Relaxed structures: Pb2SSe

In Pb2SSe, every Pb atom was replaced by Cd or Sn. Each began in the structure of Pb2SSe, and the atoms and the lattice relaxed within its symmetry.

Cd2SSe (R-3m), relaxed in PBE (GPAW):
{"group": "R-3m", "cell": {"a": 3.963, "c": 19.455}, "sites": [["Cd", "6c", 0, 0, 0.2532], ["S", "3a", 0, 0, 0], ["Se", "3b", 0, 0, 0.5]]}

Sn2SSe (R-3m), held on the lattice of Pb2SSe, relaxed in PBE (GPAW):
{"group": "R-3m", "cell": {"a": 4.315, "c": 21.146}, "sites": [["S", "3a", 0, 0, 0], ["Se", "3b", 0, 0, 0.5], ["Sn", "6c", 0, 0, 0.2532]]}
